Relaxed structures: RbKAgAs

In RbKAgAs, every Ag atom was replaced by Li or Au. Each began in the structure of RbKAgAs, and the atoms and the lattice relaxed within its symmetry.

RbKAgAs (P21/m), relaxed in r2SCAN (our DFT code):
{"group": "P2_1/m", "cell": {"a": 6.352, "b": 6.092, "c": 6.69, "beta": 104.26}, "sites": [["Ag", "2a", 0, 0, 0], ["As", "2e", 0.2405, 0.75, 0.2651], ["K", "2e", 0.1913, 0.25, 0.5139], ["Rb", "2e", 0.4589, 0.75, 0.8171]]}

RbKAgAs (P21/m), relaxed in optB86b-vdW (VASP):
{"group": "P2_1/m", "cell": {"a": 6.319, "b": 6.07, "c": 6.613, "beta": 104.2}, "sites": [["Ag", "2a", 0, 0, 0], ["As", "2e", 0.2467, 0.75, 0.2687], ["K", "2e", 0.1881, 0.25, 0.5167], ["Rb", "2e", 0.4596, 0.75, 0.8187]]}

RbKAgAs (P21/m), relaxed in r2SCAN+D3(BJ)-ATM (our DFT code):
{"group": "P2_1/m", "cell": {"a": 6.298, "b": 6.029, "c": 6.638, "beta": 104.06}, "sites": [["Ag", "2a", 0, 0, 0], ["As", "2e", 0.2428, 0.75, 0.2672], ["K", "2e", 0.1921, 0.25, 0.5157], ["Rb", "2e", 0.4578, 0.75, 0.8167]]}

RbKAgAs (P21/m), relaxed in rev-vdW-DF2 (CP2K):
{"group": "P2_1/m", "cell": {"a": 6.351, "b": 6.128, "c": 6.655, "beta": 104.13}, "sites": [["Ag", "2a", 0, 0, 0], ["As", "2e", 0.2471, 0.75, 0.2701], ["K", "2e", 0.1868, 0.25, 0.5155], ["Rb", "2e", 0.4602, 0.75, 0.8192]]}

RbKLiAs (P21/m), relaxed in optB86b-vdW (VASP):
{"group": "P2_1/m", "cell": {"a": 6.318, "b": 6.018, "c": 6.818, "beta": 103.58}, "sites": [["As", "2e", 0.2295, 0.75, 0.2546], ["K", "2e", 0.2036, 0.25, 0.5237], ["Li", "2a", 0, 0, 0], ["Rb", "2e", 0.4516, 0.75, 0.8048]]}

RbKLiAs (P21/m), relaxed in rev-vdW-DF2 (CP2K):
{"group": "P2_1/m", "cell": {"a": 6.365, "b": 6.056, "c": 6.835, "beta": 103.64}, "sites": [["As", "2e", 0.2282, 0.75, 0.2533], ["K", "2e", 0.2022, 0.25, 0.5237], ["Li", "2a", 0, 0, 0], ["Rb", "2e", 0.4528, 0.75, 0.8047]]}

RbKAuAs (P21/m), relaxed in optB86b-vdW (VASP):
{"group": "P2_1/m", "cell": {"a": 6.219, "b": 6.281, "c": 6.505, "beta": 106.01}, "sites": [["As", "2e", 0.2447, 0.75, 0.2699], ["Au", "2a", 0, 0, 0], ["K", "2e", 0.1812, 0.25, 0.5057], ["Rb", "2e", 0.465, 0.75, 0.8301]]}

RbKAuAs (P21/m), relaxed in r2SCAN+D3(BJ)-ATM (our DFT code):
{"group": "P2_1/m", "cell": {"a": 6.195, "b": 6.261, "c": 6.515, "beta": 106.08}, "sites": [["As", "2e", 0.2397, 0.75, 0.2679], ["Au", "2a", 0, 0, 0], ["K", "2e", 0.1845, 0.25, 0.5028], ["Rb", "2e", 0.4638, 0.75, 0.829]]}

RbKAuAs (P21/m), relaxed in rev-vdW-DF2 (CP2K):
{"group": "P2_1/m", "cell": {"a": 6.24, "b": 6.339, "c": 6.545, "beta": 106.23}, "sites": [["As", "2e", 0.2438, 0.75, 0.2709], ["Au", "2a", 0, 0, 0], ["K", "2e", 0.1794, 0.25, 0.5029], ["Rb", "2e", 0.465, 0.75, 0.8317]]}

RbKAuAs (P21/m), held on the lattice of RbKAgAs, relaxed in r2SCAN (our DFT code):
{"group": "P2_1/m", "cell": {"a": 6.352, "b": 6.091, "c": 6.691, "beta": 104.26}, "sites": [["As", "2e", 0.2358, 0.75, 0.2621], ["Au", "2a", 0, 0, 0], ["K", "2e", 0.1843, 0.25, 0.5024], ["Rb", "2e", 0.4604, 0.75, 0.8247]]}

RbKAuAs (P21/m), held on the lattice of RbKAgAs, relaxed in PBEsol (our DFT code):
{"group": "P2_1/m", "cell": {"a": 6.323, "b": 6.03, "c": 6.594, "beta": 104.53}, "sites": [["As", "2e", 0.2401, 0.75, 0.2632], ["Au", "2a", 0, 0, 0], ["K", "2e", 0.1817, 0.25, 0.5056], ["Rb", "2e", 0.4624, 0.75, 0.8245]]}

RbKAuAs (P21/m), held on the lattice of RbKAgAs, relaxed in optB86b-vdW (VASP):
{"group": "P2_1/m", "cell": {"a": 6.319, "b": 6.07, "c": 6.613, "beta": 104.21}, "sites": [["As", "2e", 0.2438, 0.75, 0.2668], ["Au", "2a", 0, 0, 0], ["K", "2e", 0.1824, 0.25, 0.5084], ["Rb", "2e", 0.461, 0.75, 0.8249]]}

RbKAuAs (P21/m), held on the lattice of RbKAgAs, relaxed in HSE06 (our DFT code):
{"group": "P2_1/m", "cell": {"a": 6.425, "b": 6.179, "c": 6.686, "beta": 104.38}, "sites": [["As", "2e", 0.2343, 0.75, 0.2576], ["Au", "2a", 0, 0, 0], ["K", "2e", 0.1822, 0.25, 0.5065], ["Rb", "2e", 0.4625, 0.75, 0.8225]]}

RbKAuAs (P21/m), held on the lattice of RbKAgAs, relaxed in rev-vdW-DF2 (CP2K):
{"group": "P2_1/m", "cell": {"a": 6.351, "b": 6.128, "c": 6.655, "beta": 104.13}, "sites": [["As", "2e", 0.2424, 0.75, 0.2669], ["Au", "2a", 0, 0, 0], ["K", "2e", 0.1801, 0.25, 0.5055], ["Rb", "2e", 0.4616, 0.75, 0.8262]]}
